Tetragonal MgTiZn from first principles

MgTiZn was derived from MgHfZn (P4/nmm) by replacing Hf by Ti.

r2SCAN: meta-GGA DFT (our DFT code), gave the structure
HSE06: hybrid DFT (our DFT code), relaxed for itself

Computing times, on virtual CPUs of a shared AMD EPYC server
Method | k-points | One run
r2SCAN (our DFT code) | 13×13×4 | 64 s on 1 CPU
r2SCAN+SOC (our DFT code) | 13×13×4 | 97 s on 2 CPUs
HSE06 (our DFT code) | 11×11×3 | 42 s on 4 CPUs
HISS+SOC (our DFT code) | 11×11×3 | 62 s on 16 CPUs
PBEsol+DMFT (w2dynamics) | 14×14×4 | not given
One run is the wall time to compute the 6-atom cell from scratch, at fixed geometry with those k-points, plus any analysis of its bands, orbitals and charges, which differs between methods. DMFT's k-points and times are for primitive cells, which can have fewer atoms, and one run covers its bands and all the iterations of its loop.

The plasma energy is the unscreened one, from the bands' slopes on the Fermi surface, which was sampled on a fine grid of its own, and not on the k-mesh. It is not the plasmon's energy, which is shifted by transitions between bands. Among metals that have been measured, Drude fits to optical data mostly come within 10% of such values for simple and noble metals. They are up to about 40% lower for transition metals and their compounds, and lower still for strongly correlated ones. The mean over directions is a root mean square, and can be far from the value in any one direction: here the values in the basal plane and along c differ by a factor of up to 1.5. The product ρλ of resistivity and mean free path follows from the Fermi surface alone, which was sampled on a fine grid of its own, and not on the k-mesh. It assumes one mean free path λ for all electrons, and gives neither ρ nor λ by itself. The smaller it is, the less resistivity a thin film's or wire's surfaces add. As a guide to real films it is rough: among metals that have been measured, fits to resistivity against thickness match it for some, and are larger for most, at times tenfold. The mean over directions is a harmonic one, and can be far from the value in any one direction: here the values in the basal plane and along c differ by a factor of up to 1.9. HSE06 tends to make a metal's bands too wide and its moments too large, so a GGA is often nearer to measurement.

The crystal is tetragonal (P4/nmm). Its primitive cell in POSCAR format:
MgTiZn
1.0
3.1816 0 0
0 3.1816 0
0 0 10.3694
Mg Zn Ti
2 2 2
Direct
0.5 0 0.1089
0 0.5 0.8911
0.5 0 0.7256
0 0.5 0.2744
0.5 0 0.4192
0 0.5 0.5808

Method | Formation energy (eV/atom) | Volume per atom (Å³) | Drude plasma energy (mean over directions), in eV | Resistivity times mean free path, ρλ (mean over directions), in 10⁻¹⁶ Ω m²
r2SCAN | −0.115 | 17.49 | 3.89 | 14.4
HSE06 | −0.084 | 17.69 | n/a | n/a

It has no band gap in r2SCAN, and the states at the Fermi level are mainly Ti d. It has none in HSE06 or HISS+SOC either. Dynamical mean-field theory (PBEsol+DMFT in w2dynamics; U = 3.7 eV and J = 0.57 eV on Ti d) describes the paramagnet at 600 K. Such results depend on U and J. The paramagnet is a Fermi liquid. It has a mass enhancement of 1.2 and no large unscreened d moment.

At 0 K, PBEsol in our DFT code finds an imaginary vibration in a supercell of 192 atoms, which may only come from too few k-points, though PBEsol in the program VASP finds no imaginary vibration at the zone centre.